Relaxed structures: YSc3In2N6

Films of YSc3In2N6 with (100) faces were cut to different thicknesses. Each has the bulk's composition, and bare surfaces. Indices refer to the conventional cell of the ordered crystal (C2/m). On the tetragonal axes of the simpler crystal in which Y and In aren't told apart, (100) is of the type {112}. The in-plane lattice was held at the bulk's, and all atoms relaxed.

The (100) surface of YSc3In2N6 (C2/m), 4.9 Å film, relaxed in PBEsol (VASP):
12
Lattice="4.6223 0 0 0 6.5109 0 0 0 16.3103" pbc="T T F"
In 2.311 3.167 6.38
N 0 3.104 6.543
N 0 0.015 6.711
Sc 2.311 6.498 6.766
Sc 0 1.56 8.155
N 2.311 1.56 8.155
Y 0 4.815 8.155
N 2.311 4.815 8.155
Sc 2.311 3.133 9.544
N 0 3.105 9.599
N 0 0.016 9.767
In 2.311 6.463 9.931

The (100) surface of YSc3In2N6 (C2/m), 9.8 Å film, relaxed in PBEsol (VASP):
24
Lattice="4.6223 0 0 0 6.5109 0 0 0 21.192" pbc="T T F"
In 2.311 3.177 6.516
N 0 3.094 6.564
N 0 0.047 6.697
Sc 2.311 0.016 6.705
Y 0 4.813 8.049
N 2.311 4.878 8
Sc 0 1.557 8.057
N 2.311 1.575 8.107
Sc 2.311 3.119 9.846
N 0 3.224 9.816
In 2.311 6.384 9.831
N 0 6.414 9.868
N 2.311 1.521 11.324
Sc 0 4.817 11.346
In 0 1.551 11.361
N 2.311 4.712 11.376
Y 2.311 3.123 13.143
N 0 6.361 13.085
Sc 2.311 6.379 13.135
N 0 3.058 13.192
Sc 0 1.409 14.487
N 2.311 1.378 14.495
N 2.311 4.841 14.627
In 0 4.759 14.675

The (100) surface of YSc3In2N6 (C2/m), 14.6 Å film, relaxed in PBEsol (VASP):
36
Lattice="4.6223 0 0 0 6.5109 0 0 0 26.0736" pbc="T T F"
In 2.311 3.166 6.5
N 0 3.092 6.568
N 0 0.041 6.698
Sc 2.311 0.003 6.712
N 2.311 4.854 8.018
Sc 0 1.543 8.072
N 2.311 1.571 8.121
Y 0 4.809 8.062
Sc 2.311 3.109 9.798
N 0 3.21 9.796
N 0 6.421 9.845
In 2.311 6.388 9.823
In 0 1.531 11.39
N 2.311 1.501 11.363
Sc 0 4.794 11.385
N 2.311 4.755 11.411
N 0 3.12 13.037
Y 2.311 3.12 13.037
N 0 6.376 13.037
Sc 2.311 6.376 13.037
Sc 0 1.446 14.689
N 2.311 1.485 14.662
In 0 4.709 14.684
N 2.311 4.739 14.71
N 0 6.33 16.229
N 0 3.03 16.278
Sc 2.311 3.131 16.276
In 2.311 6.363 16.25
Y 0 1.431 18.011
Sc 0 4.697 18.001
N 2.311 4.669 17.953
N 2.311 1.386 18.055
N 0 6.199 19.376
Sc 2.311 6.238 19.362
N 0 3.148 19.506
In 2.311 3.075 19.574
